Relaxed structures: SrZn2N2

Films of SrZn2N2 with (11-20) faces were cut to different thicknesses. Each has the bulk's composition, and bare surfaces. Indices refer to the conventional cell of the ordered crystal (P-3m1). The in-plane lattice was held at the bulk's, and all atoms relaxed.

The (11-20) surface of SrZn2N2 (P-3m1), 3.6 Å film, relaxed in r2SCAN (VASP):
10
Lattice="6.2371 0 0 0 6.1216 0 0 0 14.7861" pbc="T T F"
Sr 3.119 3.061 6.365
N 4.78 0.953 6.721
N 1.457 5.168 6.721
Zn 0.805 0.858 6.762
Zn 5.432 5.264 6.762
Zn 5.432 2.203 8.024
Zn 0.805 3.919 8.024
N 1.457 2.108 8.066
N 4.78 4.014 8.066
Sr 3.119 0 8.421

The (11-20) surface of SrZn2N2 (P-3m1), 3.6 Å film, relaxed in PBE (Quantum ESPRESSO):
10
Lattice="6.2662 0 0 0 6.1713 0 0 0 14.7861" pbc="T T F"
Sr 3.133 3.086 6.358
N 4.776 0.962 6.723
N 1.49 5.209 6.723
Zn 0.825 0.859 6.764
Zn 5.441 5.312 6.764
Zn 5.441 2.226 8.022
Zn 0.825 3.945 8.022
N 1.49 2.124 8.063
N 4.776 4.047 8.063
Sr 3.133 0 8.428

The (11-20) surface of SrZn2N2 (P-3m1), 5.4 Å film, relaxed in r2SCAN (VASP):
15
Lattice="6.2371 0 0 0 6.1216 0 0 0 16.5723" pbc="T T F"
Sr 3.119 3.061 6.292
N 4.948 1.027 6.608
N 1.289 5.094 6.608
Zn 0.71 0.939 6.802
Zn 5.527 5.183 6.802
Sr 3.119 0 8.286
N 1.621 2.098 8.286
Zn 5.214 2.124 8.286
Zn 1.023 3.998 8.286
N 4.616 4.024 8.286
Zn 0.71 0.939 9.77
Zn 5.527 5.183 9.77
N 4.948 1.027 9.964
N 1.289 5.094 9.964
Sr 3.119 3.061 10.28

The (11-20) surface of SrZn2N2 (P-3m1), 5.4 Å film, relaxed in PBE (Quantum ESPRESSO):
15
Lattice="6.2662 0 0 0 6.1713 0 0 0 16.5723" pbc="T T F"
Sr 3.133 3.086 6.293
N 4.963 1.039 6.585
N 1.304 5.133 6.585
Zn 0.711 0.954 6.781
Zn 5.555 5.217 6.781
Sr 3.133 0 8.286
N 1.659 2.119 8.286
Zn 5.228 2.137 8.286
Zn 1.038 4.034 8.286
N 4.608 4.052 8.286
Zn 0.711 0.954 9.791
Zn 5.555 5.217 9.791
N 4.963 1.039 9.987
N 1.304 5.133 9.987
Sr 3.133 3.086 10.279

The (11-20) surface of SrZn2N2 (P-3m1), 7.1 Å film, relaxed in r2SCAN (VASP):
20
Lattice="6.2371 0 0 0 6.1216 0 0 0 18.3584" pbc="T T F"
Sr 3.119 3.061 6.364
N 4.927 1.013 6.674
N 1.31 5.109 6.674
Zn 0.691 0.95 6.777
Zn 5.546 5.172 6.777
Sr 3.119 0 8.157
N 1.483 2.089 8.245
N 4.754 4.033 8.245
Zn 5.328 2.081 8.368
Zn 0.909 4.04 8.368
Zn 0.909 0.979 9.99
Zn 5.328 5.142 9.99
N 4.754 0.972 10.113
N 1.483 5.149 10.113
Sr 3.119 3.061 10.202
Zn 5.546 2.111 11.581
Zn 0.691 4.011 11.581
N 1.31 2.048 11.685
N 4.927 4.074 11.685
Sr 3.119 0 11.994

The (11-20) surface of SrZn2N2 (P-3m1), 7.1 Å film, relaxed in PBE (Quantum ESPRESSO):
20
Lattice="6.2662 0 0 0 6.1713 0 0 0 18.3584" pbc="T T F"
Sr 3.133 3.086 6.361
N 4.942 1.024 6.651
N 1.324 5.148 6.651
Zn 0.689 0.969 6.754
Zn 5.577 5.202 6.754
Sr 3.133 0 8.135
N 1.522 2.108 8.232
N 4.745 4.064 8.232
Zn 5.334 2.099 8.366
Zn 0.932 4.072 8.366
Zn 0.932 0.986 9.992
Zn 5.334 5.185 9.992
N 4.745 0.978 10.126
N 1.522 5.193 10.126
Sr 3.133 3.086 10.223
Zn 5.577 2.116 11.604
Zn 0.689 4.055 11.604
N 1.324 2.062 11.707
N 4.942 4.109 11.707
Sr 3.133 0 11.998
